Relaxed structures: Mg2Zn3Te2O3

In Mg2Zn3Te2O3, every Mg atom was replaced by Cd or Sn. Each began in the structure of Mg2Zn3Te2O3, and the atoms and the lattice relaxed within its symmetry.

Mg2Zn3Te2O3 (P1), relaxed in r2SCAN+D3(BJ)-ATM:
10
Lattice="5.679 -2.623 -0.0326 5.6848 2.6381 0.0375 -5.6803 0.0706 5.7348" pbc="T T T"
Zn 4.293 0.819 0.53
Te 8.082 -0.182 1.142
Mg 5.685 -1.645 1.358
O 4.594 -0.266 2.286
Zn 3.278 -1.586 3.137
Te 1.138 -0.183 3.558
Mg 4.685 0.796 4.048
O -2.084 -0.202 4.702
Zn 1.718 1.813 5.184
O -0.127 2.423 5.641

Cd2Zn3Te2O3 (P1), relaxed in PBEsol:
10
Lattice="5.9971 -2.9951 0.2519 5.8175 2.5965 0.4078 -5.5772 0.3809 5.2634" pbc="T T T"
Zn 4.453 0.63 0.748
Te 8.698 -0.414 1.487
Cd 6.272 -1.902 1.636
O 4.818 -0.387 2.405
Zn 3.521 -1.663 3.184
Te 1.361 -0.188 3.588
O -2.076 0.15 4.446
Cd 4.976 0.759 4.359
Zn 2.013 1.878 5.186
O 0.225 2.439 5.577

Cd2Zn3Te2O3 (P1), relaxed in r2SCAN:
10
Lattice="5.9866 -2.9768 0.1867 5.8218 2.6135 0.3536 -5.6357 0.3708 5.4269" pbc="T T T"
Zn 4.442 0.655 0.721
Te 8.671 -0.38 1.444
Cd 6.239 -1.892 1.595
O 4.783 -0.372 2.393
Zn 3.5 -1.658 3.205
Te 1.331 -0.181 3.637
Cd 4.939 0.779 4.363
O -2.124 0.149 4.559
Zn 1.962 1.895 5.265
O 0.167 2.445 5.68

Cd2Zn3Te2O3 (P1), relaxed in r2SCAN+D3(BJ)-ATM:
10
Lattice="5.968 -2.972 0.1915 5.8022 2.6062 0.362 -5.6097 0.376 5.3887" pbc="T T T"
Zn 4.432 0.65 0.721
Te 8.65 -0.384 1.448
Cd 6.221 -1.888 1.588
O 4.775 -0.369 2.388
Zn 3.487 -1.647 3.19
Te 1.326 -0.178 3.624
Cd 4.918 0.777 4.35
O -2.108 0.154 4.53
Zn 1.965 1.892 5.238
O 0.176 2.443 5.648

Sn2Zn3Te2O3 (P1), relaxed in PBEsol:
10
Lattice="5.7912 -3.2196 -0.3753 5.6264 2.8889 0.1879 -5.8095 0.7962 5.8998" pbc="T T T"
Zn 4.202 0.88 0.547
Sn 5.779 -1.705 0.971
Te 8.421 -0.285 1.193
O 4.605 -0.27 2.16
Zn 3.15 -1.488 2.971
Te 1.102 0.072 3.549
Sn 4.583 0.968 4.064
O -2.564 0.798 5.024
Zn 1.699 2.385 5.481
O -0.173 2.732 5.6

Sn2Zn3Te2O3 (P1), relaxed in r2SCAN:
10
Lattice="5.8255 -3.3206 -0.3914 5.686 3.0138 0.2996 -5.8025 0.9268 5.8883" pbc="T T T"
Zn 4.265 0.962 0.614
Sn 5.87 -1.631 0.983
Te 8.502 -0.209 1.29
O 4.665 -0.26 2.19
Zn 3.194 -1.512 2.972
Te 1.067 -0.019 3.418
Sn 4.671 0.977 4.068
O -2.563 1.029 5.122
O -0.093 2.895 5.616
Zn 1.787 2.761 5.781

Sn2Zn3Te2O3 (P1), relaxed in r2SCAN+D3(BJ)-ATM:
10
Lattice="5.7806 -3.2723 -0.3808 5.6555 2.9959 0.2713 -5.7722 0.8692 5.8718" pbc="T T T"
Zn 4.233 0.97 0.605
Sn 5.815 -1.631 0.972
Te 8.435 -0.209 1.274
O 4.632 -0.252 2.179
Zn 3.17 -1.497 2.97
Te 1.058 -0.005 3.435
Sn 4.63 0.983 4.055
O -2.537 0.96 5.089
O -0.097 2.839 5.58
Zn 1.782 2.67 5.698

Cd2Zn3Te2O3 (P1), held on the lattice of Mg2Zn3Te2O3, relaxed in HSE06:
10
Lattice="5.7509 -2.6342 0.0144 5.7614 2.6583 0.0712 -5.7138 0.0522 5.6829" pbc="T T T"
Zn 4.355 0.785 0.552
Te 8.286 -0.129 1.16
Cd 6.016 -1.647 1.439
O 4.518 -0.27 2.222
Zn 3.308 -1.56 3.131
Te 1.162 -0.222 3.647
Cd 4.732 0.832 4.089
O -2.223 -0.078 4.685
Zn 1.789 1.809 5.18
O -0.049 2.223 5.636

Cd2Zn3Te2O3 (P1), held on the lattice of Mg2Zn3Te2O3, relaxed in PBEsol:
10
Lattice="5.7031 -2.6285 0.0081 5.7095 2.6437 0.0985 -5.6535 0.0934 5.6437" pbc="T T T"
Zn 4.313 0.772 0.563
Te 8.23 -0.119 1.176
Cd 5.974 -1.649 1.415
O 4.497 -0.256 2.215
Zn 3.282 -1.522 3.11
Te 1.159 -0.196 3.651
Cd 4.671 0.846 4.078
O -2.189 -0.037 4.662
Zn 1.782 1.837 5.163
O -0.043 2.239 5.616

Cd2Zn3Te2O3 (P1), held on the lattice of Mg2Zn3Te2O3, relaxed in r2SCAN:
10
Lattice="5.717 -2.6285 -0.0158 5.7242 2.6461 0.0505 -5.704 0.0653 5.7339" pbc="T T T"
Zn 4.322 0.778 0.544
Te 8.244 -0.123 1.142
Cd 5.967 -1.644 1.394
O 4.482 -0.264 2.208
Zn 3.28 -1.543 3.136
Te 1.14 -0.211 3.652
Cd 4.666 0.829 4.088
O -2.229 -0.058 4.723
Zn 1.758 1.804 5.198
O -0.073 2.207 5.658

Cd2Zn3Te2O3 (P1), held on the lattice of Mg2Zn3Te2O3, relaxed in r2SCAN+D3(BJ)-ATM:
10
Lattice="5.6786 -2.6235 -0.0331 5.6839 2.6376 0.0369 -5.6803 0.071 5.7358" pbc="T T T"
Zn 4.294 0.776 0.538
Te 8.184 -0.123 1.12
Cd 5.921 -1.645 1.367
O 4.451 -0.263 2.192
Zn 3.255 -1.537 3.121
Te 1.125 -0.21 3.641
Cd 4.611 0.831 4.062
O -2.223 -0.052 4.723
Zn 1.73 1.804 5.179
O -0.093 2.204 5.64
